Crystal record: MgCd3STe3 (Pm)

This crystal was built from MgZn3STe3 (Pm; itself made from ZnTe by substitution) by replacing Zn by Cd.

Method
The geometry is from HSE06 (our DFT code, 420 eV cutoff) under symmetry constraints. Single-point runs followed with G0W0@r2SCAN (VASP). Values from r2SCAN (our DFT code) follow a separate relaxation.

Computing times, on virtual CPUs of a shared AMD EPYC server
Method | k-points | One run
HSE06 (our DFT code) | 3×5×3 | 91 s on 2 CPUs
r2SCAN (our DFT code) | 4×6×4 | 1.8 min on 1 CPU
LAK (VASP) | 4×6×4 | not given
DD-RSH-CAM (VASP) | 2×3×2 | not given
G0W0@r2SCAN (VASP) | 2×3×2 | not given
evGW@r2SCAN (VASP) | 2×2×2 | not given
One run is the wall time to compute the 8-atom cell from scratch, at fixed geometry with those k-points, plus any analysis of its bands, orbitals and charges, which differs between methods. One run of DD-RSH-CAM (VASP) leaves out the run for its permittivity. Semilocal runs correct the energies, forces and stresses of HSE06 (our DFT code) for a coarse k-mesh, and a single run's time leaves them out.

The G0W0@r2SCAN gap is rough, as its basis and k-mesh aren't fully converged. Spin-orbit coupling is left out of the properties listed below, though the crystal holds Te. The formation energy's elemental references include the S8 molecule.

Structure
data_MgCd3STe3
_symmetry_space_group_name_H-M 'Pm'
_symmetry_Int_Tables_number 6
_cell_length_a 7.776
_cell_length_b 4.503
_cell_length_c 7.781
_cell_angle_alpha 90
_cell_angle_beta 109.21
_cell_angle_gamma 90
loop_
_atom_site_label
_atom_site_fract_x
_atom_site_fract_y
_atom_site_fract_z
Mg1 0.7168 0.5 0.7348
S1 0.378 0.5 0.6279
Cd1 0.2626 0 0.7369
Cd2 0.2602 0.5 0.2747
Cd3 0.7557 0 0.2535
Te1 0.3756 0 0.1242
Te2 0.8742 0 0.6329
Te3 0.877 0.5 0.115

Stability
At 0 K, HSE06 finds no imaginary vibration at the zone centre.

Properties
Band gap (eV): HSE06 gives 1.32, G0W0@r2SCAN gives 1.50, r2SCAN gives 0.94
Formation energy (eV/atom): HSE06 gives −0.743, r2SCAN gives −0.740
Volume per atom (Å³): HSE06 gives 32.16, r2SCAN gives 32.10
Harmonic-mean electron mass (m_e): r2SCAN gives 0.146

In HSE06 the gap is direct. evGW@r2SCAN tends to overestimate gaps. The self-consistent evGW@r2SCAN in the program VASP gives a band gap of 1.60 eV. Local-orbital PBEsol in the program GPAW disagrees on the band gap, giving 0.42 eV. PBEsol in our DFT code disagrees on the band gap, giving 0.45 eV.